Relaxed structures: Sc2In3GaN6

A uniaxial stress strained Sc2In3GaN6 along [001]. Positive strain is tensile. The atoms and the rest of the lattice relaxed, so that the only stress is the imposed one.

Sc2In3GaN6 (P4mm), -2.4% uniaxial strain along [001], relaxed in PBE (VASP):
{"group": "P4mm", "cell": {"a": 3.276, "c": 13.425}, "sites": [["Ga", "1b", 0.5, 0.5, 0.5032], ["In", "1a", 0, 0, 0.341], ["In", "1b", 0.5, 0.5, 0.1689], ["In", "1b", 0.5, 0.5, 0.828], ["N", "1a", 0, 0, 0.1682], ["N", "1a", 0, 0, 0.5029], ["N", "1a", 0, 0, 0.8302], ["N", "1b", 0.5, 0.5, 0.3466], ["N", "1b", 0.5, 0.5, 0.6568], ["N", "1b", 0.5, 0.5, 0.999], ["Sc", "1a", 0, 0, 0.6578], ["Sc", "1a", 0, 0, 0.9973]]}

Sc2In3GaN6 (P4mm), -1.2% uniaxial strain along [001], relaxed in PBE (VASP):
{"group": "P4mm", "cell": {"a": 3.262, "c": 13.59}, "sites": [["Ga", "1b", 0.5, 0.5, 0.5033], ["In", "1a", 0, 0, 0.3415], ["In", "1b", 0.5, 0.5, 0.1686], ["In", "1b", 0.5, 0.5, 0.8278], ["N", "1a", 0, 0, 0.1683], ["N", "1a", 0, 0, 0.5031], ["N", "1a", 0, 0, 0.8302], ["N", "1b", 0.5, 0.5, 0.3471], ["N", "1b", 0.5, 0.5, 0.6568], ["N", "1b", 0.5, 0.5, 0.9989], ["Sc", "1a", 0, 0, 0.6573], ["Sc", "1a", 0, 0, 0.997]]}

Sc2In3GaN6 (P4mm), +1.2% uniaxial strain along [001], relaxed in PBE (VASP):
{"group": "P4mm", "cell": {"a": 3.238, "c": 13.921}, "sites": [["Ga", "1b", 0.5, 0.5, 0.5032], ["In", "1a", 0, 0, 0.3425], ["In", "1b", 0.5, 0.5, 0.1675], ["In", "1b", 0.5, 0.5, 0.8271], ["N", "1a", 0, 0, 0.1688], ["N", "1a", 0, 0, 0.5037], ["N", "1a", 0, 0, 0.8306], ["N", "1b", 0.5, 0.5, 0.3488], ["N", "1b", 0.5, 0.5, 0.6568], ["N", "1b", 0.5, 0.5, 0.9988], ["Sc", "1a", 0, 0, 0.6561], ["Sc", "1a", 0, 0, 0.9961]]}

Sc2In3GaN6 (P4mm), +2.4% uniaxial strain along [001], relaxed in PBE (VASP):
{"group": "P4mm", "cell": {"a": 3.228, "c": 14.086}, "sites": [["Ga", "1b", 0.5, 0.5, 0.5029], ["In", "1a", 0, 0, 0.3428], ["In", "1b", 0.5, 0.5, 0.1663], ["In", "1b", 0.5, 0.5, 0.8263], ["N", "1a", 0, 0, 0.1698], ["N", "1a", 0, 0, 0.5041], ["N", "1a", 0, 0, 0.8314], ["N", "1b", 0.5, 0.5, 0.3505], ["N", "1b", 0.5, 0.5, 0.657], ["N", "1b", 0.5, 0.5, 0.9989], ["Sc", "1a", 0, 0, 0.655], ["Sc", "1a", 0, 0, 0.995]]}

Sc2In3GaN6 (P4mm), +2.4% uniaxial strain along [001], other dimensions held, relaxed in PBE (VASP):
{"group": "P4mm", "cell": {"a": 3.249, "c": 14.086}, "sites": [["Ga", "1b", 0.5, 0.5, 0.5031], ["In", "1a", 0, 0, 0.343], ["In", "1b", 0.5, 0.5, 0.1663], ["In", "1b", 0.5, 0.5, 0.8262], ["N", "1a", 0, 0, 0.1699], ["N", "1a", 0, 0, 0.5041], ["N", "1a", 0, 0, 0.8314], ["N", "1b", 0.5, 0.5, 0.3507], ["N", "1b", 0.5, 0.5, 0.6568], ["N", "1b", 0.5, 0.5, 0.9988], ["Sc", "1a", 0, 0, 0.6548], ["Sc", "1a", 0, 0, 0.9948]]}
